Relaxed structures: Li3Bi

The outermost plane of Li on both faces of a (0001) film of Li3Bi was replaced by Na, K or Ag. The film has 8 atoms in its cell. They relaxed, at the in-plane lattice that an earlier step gave it.

A (0001) film of Li3Bi, about 8 Å thick, relaxed in PBE (Quantum ESPRESSO):
8
Lattice="4.7995 0 0 -2.3998 4.1565 0 0 0 20.0178" pbc="T T F"
Li 0 2.771 6.685
Bi 2.4 1.386 7.774
Li 0 0 8.058
Li 0 2.771 9.356
Li 2.4 1.386 10.662
Li 0 0 11.96
Bi 0 2.771 12.244
Li 2.4 1.386 13.333

A (0001) film of Li3Bi, about 8 Å thick, with Na for the outermost Li, relaxed in PBE (Quantum ESPRESSO):
8
Lattice="4.7995 0 0 -2.3998 4.1565 0 0 0 19.6523" pbc="T T F"
Na 0 2.771 6.089
Bi 2.4 1.386 7.684
Li 0 0 7.989
Li 0 2.771 9.082
Li 2.4 1.386 10.571
Li 0 0 11.663
Bi 0 2.771 11.968
Na 2.4 1.386 13.563

A (0001) film of Li3Bi, about 8 Å thick, with K for the outermost Li, relaxed in PBE (Quantum ESPRESSO):
8
Lattice="4.7995 0 0 -2.3998 4.1565 0 0 0 19.6523" pbc="T T F"
K 0 2.771 5.567
Bi 2.4 1.386 7.733
Li 0 0 8.109
Li 0 2.771 9.02
Li 2.4 1.386 10.632
Li 0 0 11.543
Bi 0 2.771 11.919
K 2.4 1.386 14.086

A (0001) film of Li3Bi, about 8 Å thick, with Ag for the outermost Li, relaxed in PBE (Quantum ESPRESSO):
8
Lattice="4.7995 0 0 -2.3998 4.1565 0 0 0 19.6523" pbc="T T F"
Ag 0 2.771 6.658
Li 0 0 6.828
Bi 2.4 1.386 7.567
Li 0 2.771 9.182
Li 2.4 1.386 10.47
Bi 0 2.771 12.086
Li 0 0 12.825
Ag 2.4 1.386 12.994
